Relaxed structures: GeSi3

One point defect at a time was put into strained GeSi3: Si vacancy (next to 4 Si); Ge vacancy. The perfect cell has 28 atoms. Its lattice was held, and the atoms relaxed.

A neutral Si vacancy (next to 4 Si) in GeSi3 (R3m), under +1.5% of biaxial strain in the (0001) plane ({111} on the underlying cubic axes), 28-atom cell, relaxed in PBE (VASP):
{"group": "R3", "cell": {"a": 10.525, "c": 19.03}, "sites": [["Ge", "3a", 0, 0, 0.7453], ["Ge", "9b", 0.0483, 0.8108, 0.4126], ["Ge", "9b", 0.1607, 0.4515, 0.7501], ["Si", "3a", 0, 0, 0.2441], ["Si", "3a", 0, 0, 0.618], ["Si", "9b", 0.0467, 0.81, 0.9115], ["Si", "9b", 0.0475, 0.8095, 0.2826], ["Si", "9b", 0.0532, 0.8099, 0.7867], ["Si", "9b", 0.1393, 0.423, 0.1208], ["Si", "9b", 0.1414, 0.4288, 0.246], ["Si", "9b", 0.1446, 0.4313, 0.6204]]}

A neutral Ge vacancy in GeSi3 (R3m), under +1.5% of biaxial strain in the (0001) plane ({111} on the underlying cubic axes), 28-atom cell, spin-polarized, relaxed in PBE (VASP):
{"group": "R3", "cell": {"a": 10.525, "c": 19.03}, "sites": [["Ge", "9b", 0.051, 0.8064, 0.8463], ["Ge", "9b", 0.1425, 0.4222, 0.1805], ["Si", "3a", 0, 0, 0.0555], ["Si", "3a", 0, 0, 0.5551], ["Si", "3a", 0, 0, 0.6792], ["Si", "9b", 0.0421, 0.828, 0.2179], ["Si", "9b", 0.0461, 0.8077, 0.7175], ["Si", "9b", 0.0464, 0.8117, 0.3435], ["Si", "9b", 0.1428, 0.4293, 0.0522], ["Si", "9b", 0.1439, 0.4297, 0.681], ["Si", "9b", 0.1447, 0.4289, 0.5549]]}
